Relaxed structures: HfTaN2

In HfTaN2, every Hf atom was replaced by Ti or Nb. Each began in the structure of HfTaN2, and the atoms and the lattice relaxed within its symmetry.

HfTaN2 (P-3m1), relaxed in AM05 (Quantum ESPRESSO):
{"group": "P-3m1", "cell": {"a": 2.978, "c": 5.815}, "sites": [["Hf", "1a", 0, 0, 0], ["N", "2d", "1/3", "2/3", 0.2595], ["Ta", "1b", 0, 0, 0.5]]}

TiTaN2 (P-3m1), relaxed in AM05 (Quantum ESPRESSO):
{"group": "P-3m1", "cell": {"a": 2.9, "c": 5.553}, "sites": [["N", "2d", "1/3", "2/3", 0.2405], ["Ta", "1b", 0, 0, 0.5], ["Ti", "1a", 0, 0, 0]]}

NbTaN2 (P-3m1), relaxed in AM05 (Quantum ESPRESSO):
{"group": "P-3m1", "cell": {"a": 2.897, "c": 5.833}, "sites": [["N", "2d", "1/3", "2/3", 0.2541], ["Nb", "1a", 0, 0, 0], ["Ta", "1b", 0, 0, 0.5]]}

NbTaN2 (P-3m1), held on the lattice of HfTaN2, relaxed in AM05 (Quantum ESPRESSO):
{"group": "P-3m1", "cell": {"a": 2.978, "c": 5.815}, "sites": [["N", "2d", "1/3", "2/3", 0.2558], ["Nb", "1a", 0, 0, 0], ["Ta", "1b", 0, 0, 0.5]]}

NbTaN2 (P-3m1), held on the lattice of HfTaN2, relaxed in r2SCAN (our DFT code):
{"group": "P-3m1", "cell": {"a": 2.998, "c": 5.829}, "sites": [["N", "2d", "1/3", "2/3", 0.259], ["Nb", "1a", 0, 0, 0], ["Ta", "1b", 0, 0, 0.5]]}
